Trigonal HgCd3S3Te from first principles

HgCd3S3Te was built from HgZn3S3Te (R3m; itself made from ZnS by substitution) by replacing Zn by Cd.

Method
We optimised the atoms and lattice with plane-wave r2SCAN in VASP, keeping the symmetry. We then ran the hybrid HSE06 (VASP) on the result. For comparison we relaxed it with PBEsol (VASP) and the machine-learned potential PET-MAD-S 1.6.

Computing times, on virtual CPUs of a shared AMD EPYC server
Method | k-points | One run
r2SCAN (VASP) | 7×7×7 | 3.9 min on 6 CPUs
PBEsol (VASP) | 7×7×7 | 3.9 min on 1 CPU
mTASK (VASP) | 7×7×7 | 6.9 min on 2 CPUs
HSE06 (VASP) | 4×4×4 | 10 min on 16 CPUs
PET-MAD-S 1.6 | n/a | under 1 s on 1 CPU
One run is the wall time to compute the 8-atom cell from scratch, at fixed geometry with those k-points, plus any analysis of its bands, orbitals and charges, which differs between methods. Semilocal runs correct the energies, forces and stresses of HSE06 (VASP) for a coarse k-mesh, and a single run's time leaves them out.

Spin-orbit coupling is left out of the properties listed below, though the crystal holds Hg and Te. The formation energy's elemental references include the S8 molecule. The HSE06 k-mesh is coarse, which can put its gap about 0.1 eV off.

Properties
Band gap (eV): r2SCAN gives 0.00, HSE06 gives 0.22, PBEsol gives 0.00
Formation energy (eV/atom): r2SCAN gives −0.589, PBEsol gives −0.448, PET-MAD-S 1.6 gives −0.620
Volume per atom (Å³): r2SCAN gives 27.82, PBEsol gives 27.10, PET-MAD-S 1.6 gives 27.69
Bulk modulus (GPa): PET-MAD-S 1.6 gives 53

It has no band gap in r2SCAN. mTASK in the program VASP disagrees on the band gap, giving 0.78 eV. mBJ in the program VASP has no result, as it failed a test of convergence.

Stability
At 0 K, PET-MAD-S 1.6 finds no imaginary vibration in a supercell of 32 atoms.

Structure
Trigonal, R3m (No. 160, hexagonal axes), with a = 4.280 Å, c = 42.080 Å
S 3a (0, 0, 0.1823), 3a (0, 0, 0.4371), 3a (0, 0, 0.6916)
Cd 3a (0, 0, 0.0068), 3a (0, 0, 0.4979), 3a (0, 0, 0.7524)
Te 3a (0, 0, 0.9392)
Hg 3a (0, 0, 0.2427)

Hg has 1 S at 2.54 and 3 Te at 2.77 Å.